Relaxed structures: NiCu4Al5

In NiCu4Al5, every Cu atom was replaced by Pd, Ag or Pt. Each began in the structure of NiCu4Al5, and the atoms and the lattice relaxed within its symmetry.

NiAg4Al5 (P4/mmm), relaxed in PBEsol:
{"group": "P4/mmm", "cell": {"a": 2.884, "c": 18.314}, "sites": [["Ag", "2g", 0, 0, 0.1807], ["Ag", "2g", 0, 0, 0.3918], ["Al", "1d", 0.5, 0.5, 0.5], ["Al", "2h", 0.5, 0.5, 0.0766], ["Al", "2h", 0.5, 0.5, 0.2863], ["Ni", "1a", 0, 0, 0]]}

NiPt4Al5 (P4/mmm), unstable to distortion according to a learned potential, relaxed in PBEsol:
{"group": "P4/mmm", "cell": {"a": 2.999, "c": 15.372}, "sites": [["Al", "1d", 0.5, 0.5, 0.5], ["Al", "2h", 0.5, 0.5, 0.0881], ["Al", "2h", 0.5, 0.5, 0.2934], ["Ni", "1a", 0, 0, 0], ["Pt", "2g", 0, 0, 0.1904], ["Pt", "2g", 0, 0, 0.396]]}

NiPd4Al5 (P4/mmm), held on the lattice of NiCu4Al5, relaxed in r2SCAN:
{"group": "P4/mmm", "cell": {"a": 2.951, "c": 14.53}, "sites": [["Al", "1d", 0.5, 0.5, 0.5], ["Al", "2h", 0.5, 0.5, 0.0901], ["Al", "2h", 0.5, 0.5, 0.2952], ["Ni", "1a", 0, 0, 0], ["Pd", "2g", 0, 0, 0.1928], ["Pd", "2g", 0, 0, 0.3971]]}

NiPd4Al5 (P4/mmm), held on the lattice of NiCu4Al5, relaxed in PBEsol:
{"group": "P4/mmm", "cell": {"a": 2.949, "c": 14.517}, "sites": [["Al", "1d", 0.5, 0.5, 0.5], ["Al", "2h", 0.5, 0.5, 0.0903], ["Al", "2h", 0.5, 0.5, 0.2952], ["Ni", "1a", 0, 0, 0], ["Pd", "2g", 0, 0, 0.1929], ["Pd", "2g", 0, 0, 0.3972]]}
